Orthorhombic MgCd2Zn3Te6 from first principles

The starting structure is that of CdTe (F-43m), with 1/2 of the Cd replaced by Zn and 1/6 of the Cd replaced by Mg in one ordered arrangement.

We optimised the atoms and lattice with plane-wave r2SCAN in our DFT code, keeping the symmetry. We then ran the hybrid HSE06 (our DFT code) on the result.

Computing times, on virtual CPUs of a shared AMD EPYC server
Method | k-points | One run
r2SCAN (our DFT code) | 6×6×1 | 64 s on 1 CPU
GLLB-SC (GPAW) | 6×6×1 | not given
HSE06 (our DFT code) | 3×3×1 | 53 s on 1 CPU
DD-RSH-CAM (our DFT code) | 3×3×1 | 80 s on 1 CPU
One run is the wall time to compute the 12-atom cell from scratch, at fixed geometry with those k-points, plus any analysis of its bands, orbitals and charges, which differs between methods. One run of DD-RSH-CAM (our DFT code) leaves out the run for its permittivity.

Spin-orbit coupling is left out of the properties listed below, though the crystal holds Te. For the thermal conductivity, force constants were fitted to randomly displaced supercells, with k-meshes of their own, for the phonons' Boltzmann equation with three-phonon, four-phonon and isotope scattering. The crystal is perfect, ordered and at its 0 K volume, and conduction and scattering by electrons are left out. With r2SCAN or PBEsol, half of about 90 measured crystals came within a fifth and nine in ten within a factor of 2, not counting the softest and most anharmonic, for which no value is given. A random alloy can conduct several times less than an ordered one, and tens of times less if its masses differ widely. A learned potential lacks long-range dipole forces, and is typically 10 to 25% from DFT.

Orthorhombic, Pmm2 (No. 25), with a = 4.452 Å, b = 4.455 Å, c = 19.095 Å
Mg 1d (1/2, 1/2, 0.8251)
Zn 1d (1/2, 1/2, 0.1700), 1d (1/2, 1/2, 0.5051), 1a (0, 0, 0.6599)
Cd 1a (0, 0, 0.0025), 1a (0, 0, 0.3376)
Te 1c (1/2, 0, 0.2469), 1b (0, 1/2, 0.4281), 1c (1/2, 0, 0.5824), 1b (0, 1/2, 0.7374), 1c (1/2, 0, 0.9118), 1b (0, 1/2, 0.0930)

At 0 K, r2SCAN finds no imaginary vibration at the zone centre.

Band gap (eV): r2SCAN gives 1.60, HSE06 gives 2.02
Formation energy (eV/atom): r2SCAN gives −0.634
Volume per atom (Å³): r2SCAN gives 31.56
Mean lattice thermal conductivity at 300 K (W/(m K)): r2SCAN gives 5.34

In r2SCAN the gap is direct; the valence edge is mainly Te p; the conduction edge is mainly Zn s and Te s. The machine-learned potential PET-OMAD-S+D3(BJ) disagrees on the formation energy, giving −0.362 eV/atom. vdW-DF3-opt1 typically makes a semiconductor's gap 1.2 eV too narrow. VdW-DF3-opt1 in the program Quantum ESPRESSO disagrees on the band gap, giving 0.95 eV.